Orthorhombic LaYAg2 from first principles

This crystal was modelled from LaYPd2 (Amm2) by replacing Pd by Ag.

r2SCAN: meta-GGA DFT (our DFT code), gave the structure
PBEsol: plane-wave DFT (our DFT code), relaxed for itself

Computing times, on virtual CPUs of a shared AMD EPYC server
Method | k-points | One run
r2SCAN (our DFT code) | 9×11×11 | 1.9 min on 1 CPU
PBEsol (our DFT code) | 9×11×11 | 70 s on 1 CPU
r2SCAN+SOC (our DFT code) | 9×11×11 | 2.4 min on 2 CPUs
HSE06 (our DFT code) | 7×9×9 | 79 s on 6 CPUs
HISS (our DFT code) | 7×9×9 | 64 s on 6 CPUs
One run is the wall time to compute the 4-atom cell from scratch, at fixed geometry with those k-points, plus any analysis of its bands, orbitals and charges, which differs between methods.

The plasma energy is the unscreened one, from the bands' slopes on the Fermi surface, which was sampled on a fine grid of its own, and not on the k-mesh. It is not the plasmon's energy, which is shifted by transitions between bands. Among metals that have been measured, Drude fits to optical data mostly come within 10% of such values for simple and noble metals. They are up to about 40% lower for transition metals and their compounds, and lower still for strongly correlated ones. The mean over directions is a root mean square. The resistivity is only the part that phonons cause in a perfect, ordered crystal, by the Boltzmann equation with harmonic phonons and no thermal expansion. In tests, half of 74 compounds measured 1.1 to 2 times r2SCAN's value, or 1.2 to 2.1 times PBEsol's, in part from their defects. A quarter measured more, carbides often several times as much, and a few about a third less than was computed. With a mean free path under about 3 nm a real metal's resistivity begins to saturate. That is left out, and may be why PBEsol puts titanium's and vanadium's about 25% high. The mean over directions is the inverse of the mean conductivity, and is near a polycrystal's value.

The crystal is orthorhombic (Amm2). Its primitive cell in fractional coordinates:
a, b, c = 4.881, 5.936, 5.936 Å; α, β, γ = 38.41°, 90°, 90°
Y 0.5 0.7238 0.7238
Ag 0 0.2814 0.2814
Ag 0.5 0.4378 0.4378
La 0 0.0033 0.0033

Formation energy (eV/atom): r2SCAN gives −0.271, PBEsol gives −0.259
Volume per atom (Å³): r2SCAN gives 26.72, PBEsol gives 25.53
Resistivity from phonons at 300 K (mean over directions), in μΩ cm: PBEsol gives 69.1
Drude plasma energy (mean over directions), in eV: r2SCAN gives 3.20, PBEsol gives 3.17

It has no band gap in r2SCAN. It has none in HSE06 or HISS either. GAM in the program VASP disagrees on the formation energy, giving −0.073 eV/atom.

At 0 K, PBEsol finds no imaginary vibration in a supercell of 192 atoms, though the machine-learned potential SevenNet-0 finds almost no stiffness against one strain.